Relaxed structures: UIr2Si2

One point defect at a time was put into UIr2Si2: U vacancy; U interstitial. The perfect cell has 30 atoms. In each cell the atoms and the lattice relaxed.

A neutral U vacancy in UIr2Si2 (I4/mmm), 30-atom cell, spin-polarized, relaxed in PBEsol:
{"group": "Cmmm", "cell": {"a": 5.661, "b": 16.958, "c": 9.93}, "sites": [["Ir", "8m", 0.25, 0.25, 0.2451], ["Ir", "16r", 0.2474, 0.4163, 0.2525], ["Si", "4k", 0, 0, 0.3821], ["Si", "4l", 0, 0.5, 0.1176], ["Si", "8n", 0, 0.1621, 0.1175], ["Si", "8n", 0, 0.3325, 0.3816], ["U", "2c", 0, 0.5, 0.5], ["U", "4i", 0, 0.3335, 0], ["U", "4j", 0, 0.1675, 0.5]]}
